Relaxed structures: ZnS

In ZnS, one Zn atom in 18 was replaced by Ru or Pd. All runs used one cell of 36 atoms, in which the atoms and the lattice relaxed.

Ru substituting for Zn in ZnS (P63mc), 1 in 18, spin-polarized, relaxed in r2SCAN (doubtful: a missing or small moment may come from starting with too little spin, or none):
{"group": "R3m", "cell": {"a": 11.399, "c": 18.822}, "sites": [["Ru", "3a", 0, 0, 0.1099], ["S", "3a", 0, 0, 0.3206], ["S", "3a", 0, 0, 0.6529], ["S", "3a", 0, 0, 0.9826], ["S", "9b", 0.1102, 0.2204, 0.1545], ["S", "9b", 0.1103, 0.5552, 0.4853], ["S", "9b", 0.1109, 0.5555, 0.1534], ["S", "18c", 0.0004, 0.3328, 0.9867], ["Zn", "3a", 0, 0, 0.4447], ["Zn", "3a", 0, 0, 0.7773], ["Zn", "9b", 0.1107, 0.5553, 0.278], ["Zn", "9b", 0.1107, 0.5554, 0.9455], ["Zn", "9b", 0.1109, 0.5555, 0.6093], ["Zn", "18c", 0.0004, 0.3345, 0.7776]]}

Ru substituting for Zn in ZnS (P63mc), 1 in 18, spin-polarized, relaxed in PBEsol (doubtful: a missing or small moment may come from starting with too little spin, or none):
{"group": "R3m", "cell": {"a": 11.318, "c": 18.696}, "sites": [["Ru", "3a", 0, 0, 0.4428], ["S", "3a", 0, 0, 0.3175], ["S", "3a", 0, 0, 0.6538], ["S", "3a", 0, 0, 0.9863], ["S", "9b", 0.1088, 0.2176, 0.4873], ["S", "9b", 0.1104, 0.5552, 0.8188], ["S", "9b", 0.1109, 0.5555, 0.4868], ["S", "18c", 0.0004, 0.3328, 0.32], ["Zn", "3a", 0, 0, 0.1106], ["Zn", "3a", 0, 0, 0.7779], ["Zn", "9b", 0.1107, 0.5553, 0.6113], ["Zn", "9b", 0.1108, 0.5554, 0.2785], ["Zn", "9b", 0.1111, 0.5555, 0.9428], ["Zn", "18c", 0.0007, 0.335, 0.1109]]}

Pd substituting for Zn in ZnS (P63mc), 1 in 18, spin-polarized, relaxed in r2SCAN:
{"group": "R3m", "cell": {"a": 11.389, "c": 18.907}, "sites": [["Pd", "3a", 0, 0, 0.1049], ["S", "3a", 0, 0, 0.3221], ["S", "3a", 0, 0, 0.653], ["S", "3a", 0, 0, 0.976], ["S", "9b", 0.1095, 0.5548, 0.4843], ["S", "9b", 0.1104, 0.5552, 0.1539], ["S", "9b", 0.1107, 0.2214, 0.1569], ["S", "18c", 0.0007, 0.3324, 0.9871], ["Zn", "3a", 0, 0, 0.4459], ["Zn", "3a", 0, 0, 0.7772], ["Zn", "9b", 0.1095, 0.5547, 0.6078], ["Zn", "9b", 0.1103, 0.5552, 0.2782], ["Zn", "9b", 0.1111, 0.5556, 0.9468], ["Zn", "18c", 0.0011, 0.3358, 0.7776]]}

Pd substituting for Zn in ZnS (P63mc), 1 in 18, spin-polarized, relaxed in PBEsol:
{"group": "R3m", "cell": {"a": 11.341, "c": 18.687}, "sites": [["Pd", "3a", 0, 0, 0.1089], ["S", "3a", 0, 0, 0.3202], ["S", "3a", 0, 0, 0.6529], ["S", "3a", 0, 0, 0.9818], ["S", "9b", 0.1087, 0.5544, 0.8215], ["S", "9b", 0.1103, 0.5552, 0.4853], ["S", "9b", 0.1111, 0.5555, 0.1534], ["S", "18c", 0.0003, 0.3327, 0.9867], ["Zn", "3a", 0, 0, 0.4446], ["Zn", "3a", 0, 0, 0.7774], ["Zn", "9b", 0.1104, 0.5552, 0.9453], ["Zn", "9b", 0.1107, 0.5554, 0.278], ["Zn", "9b", 0.1108, 0.5554, 0.6095], ["Zn", "18c", 0.0002, 0.3344, 0.7777]]}
